Computed properties of Sr5Ge3H (I4/mcm)

Sr5Ge3H was built from Ca5Ge3H (I4/mcm) by replacing Ca by Sr.

Structure relaxed by PBE in the program VASP. Relaxed separately: the machine-learned potential PET-OMAD-S.

Computing times, on virtual CPUs of a shared server
Method | k-points | One run
PBE (VASP) | 5×5×5 | 2.9 min on 16 CPUs
r2SCAN (VASP) | 5×5×5 | 9 min on 8 CPUs
PET-OMAD-S | n/a | under 1 s on 1 CPU
One run is the wall time to compute the 18-atom cell from scratch, at fixed geometry with those k-points, plus any analysis of its bands, orbitals and charges, which differs between methods.

The density of states is a broadened average over interpolated bands, and can be 20% or more from the value at the Fermi level itself. The orbitals' densities at the program's own Fermi level add up to more than the PBE density of states. Two such values in three are over 10% too low, and some by half.

data_Sr5Ge3H
_symmetry_space_group_name_H-M 'I4/mcm'
_symmetry_Int_Tables_number 140
_cell_length_a 8.191
_cell_length_b 8.191
_cell_length_c 15.684
_cell_angle_alpha 90
_cell_angle_beta 90
_cell_angle_gamma 90
loop_
_atom_site_label
_atom_site_fract_x
_atom_site_fract_y
_atom_site_fract_z
H1 0 0.5 0.25
Sr1 0 0 0
Sr2 0.1683 0.3317 0.1493
Ge1 0 0 0.25
Ge2 0.3884 0.1116 0

Formation energy (eV/atom): PBE gives −0.563, PET-OMAD-S gives −0.595
Volume per atom (Å³): PBE gives 29.23, PET-OMAD-S gives 27.83
Bulk modulus (GPa): PET-OMAD-S gives 32
Density of states within 0.4 eV of E_F (states/eV per atom): PBE gives 0.48

It has no band gap in PBE, and the states at the Fermi level are mainly Ge p and Sr d.

At 0 K, PET-OMAD-S finds no imaginary vibration at the zone centre.